Relaxed structures: Pt2GeSi

Hydrostatic pressure was applied to Pt2GeSi. The atoms and the lattice relaxed at each pressure.

Pt2GeSi (Pm), at 2 GPa, relaxed in PBEsol:
{"group": "Pm", "cell": {"a": 5.665, "b": 3.621, "c": 11.99, "beta": 90.19}, "sites": [["Ge", "1a", 0.1825, 0, 0.7057], ["Ge", "1a", 0.6814, 0, 0.0452], ["Ge", "1b", 0.3172, 0.5, 0.4579], ["Ge", "1b", 0.3176, 0.5, 0.9558], ["Pt", "1a", 0.5019, 0, 0.3449], ["Pt", "1a", 0.5131, 0, 0.8411], ["Pt", "1a", 0.9891, 0, 0.4], ["Pt", "1a", 0.9979, 0, 0.9023], ["Pt", "1b", 0.0047, 0.5, 0.1036], ["Pt", "1b", 0.4962, 0.5, 0.1614], ["Pt", "1b", 0.5101, 0.5, 0.6526], ["Pt", "1b", 0.9875, 0.5, 0.5931], ["Si", "1a", 0.1827, 0, 0.2104], ["Si", "1a", 0.6819, 0, 0.5417], ["Si", "1b", 0.818, 0.5, 0.7927], ["Si", "1b", 0.8183, 0.5, 0.2915]]}

Pt2GeSi (Pm), at 4 GPa, relaxed in PBEsol:
{"group": "Pm", "cell": {"a": 5.647, "b": 3.608, "c": 11.95, "beta": 90.19}, "sites": [["Ge", "1a", 0.182, 0, 0.7058], ["Ge", "1a", 0.6808, 0, 0.0452], ["Ge", "1b", 0.3176, 0.5, 0.4579], ["Ge", "1b", 0.3184, 0.5, 0.9559], ["Pt", "1a", 0.5029, 0, 0.3448], ["Pt", "1a", 0.5139, 0, 0.841], ["Pt", "1a", 0.9903, 0, 0.4003], ["Pt", "1a", 0.9989, 0, 0.9026], ["Pt", "1b", 0.0036, 0.5, 0.1032], ["Pt", "1b", 0.4952, 0.5, 0.1615], ["Pt", "1b", 0.509, 0.5, 0.6529], ["Pt", "1b", 0.9866, 0.5, 0.593], ["Si", "1a", 0.1821, 0, 0.2104], ["Si", "1a", 0.6812, 0, 0.5416], ["Si", "1b", 0.8188, 0.5, 0.2915], ["Si", "1b", 0.8188, 0.5, 0.7926]]}

Pt2GeSi (Pm), at 6 GPa, relaxed in PBEsol:
{"group": "Pm", "cell": {"a": 5.629, "b": 3.596, "c": 11.912, "beta": 90.19}, "sites": [["Ge", "1a", 0.1814, 0, 0.7059], ["Ge", "1a", 0.6803, 0, 0.0451], ["Ge", "1b", 0.3181, 0.5, 0.4579], ["Ge", "1b", 0.3191, 0.5, 0.956], ["Pt", "1a", 0.5039, 0, 0.3446], ["Pt", "1a", 0.5147, 0, 0.8409], ["Pt", "1a", 0.9913, 0, 0.4005], ["Pt", "1a", 0.9999, 0, 0.9029], ["Pt", "1b", 0.0026, 0.5, 0.1028], ["Pt", "1b", 0.4942, 0.5, 0.1615], ["Pt", "1b", 0.5079, 0.5, 0.6531], ["Pt", "1b", 0.9859, 0.5, 0.5929], ["Si", "1a", 0.1814, 0, 0.2104], ["Si", "1a", 0.6805, 0, 0.5415], ["Si", "1b", 0.8192, 0.5, 0.2915], ["Si", "1b", 0.8196, 0.5, 0.7926]]}
